Computed properties of IrCu3Al4 (Cmmm)

This crystal was built from RuCu3Al4 (Cmmm; itself made from AlCu by substitution) by replacing Ru by Ir.

Method
VASP relaxed the cell in r2SCAN, with PBE PAW potentials (Al, Cu, Ir), a 500 eV cutoff, Gaussian smearing of 0.1 eV. A copy was also relaxed with PBEsol (VASP) and the machine-learned potential MACE-MPA-0.

Computing times, on virtual CPUs of a shared Intel Xeon server
Method | k-points | One run
r2SCAN (VASP) | 7×7×12 | not given
r2SCAN (GPAW) | 7×7×12 | 4 min on 8 CPUs
PBEsol (VASP) | 7×7×12 | not given
MACE-MPA-0 | n/a | under 1 s on 1 CPU
One run is the wall time to compute the 8-atom cell from scratch, at fixed geometry with those k-points, plus any analysis of its bands, orbitals and charges, which differs between methods.

The density of states is a broadened average over interpolated bands, and can be 20% or more from the value at the Fermi level itself.

Structure
The crystal is orthorhombic (Cmmm). Its primitive cell in fractional coordinates:
a, b, c = 6.614, 6.614, 2.939 Å; α, β, γ = 90°, 90°, 125.74°
Al 0.6294 0.88 0
Al 0.12 0.3706 0
Al 0.88 0.6294 0
Al 0.3706 0.12 0
Cu 0.7482 0.2518 0.5
Cu 0.2518 0.7482 0.5
Cu 0 0 0.5
Ir 0.5 0.5 0.5

Properties
Property | Method and value
Formation energy (eV/atom) | r2SCAN gives −0.447, PBEsol gives −0.405, MACE-MPA-0 gives −0.389
Volume per atom (Å³) | r2SCAN gives 13.04, PBEsol gives 13.03, MACE-MPA-0 gives 13.27
Bulk modulus (GPa) | MACE-MPA-0 gives 152
Density of states at E_F (states/eV per atom) | r2SCAN gives 0.22, PBEsol gives 0.23

It has no band gap in r2SCAN.

Stability
At 0 K, MACE-MPA-0 finds no imaginary vibration in a supercell of 16 atoms.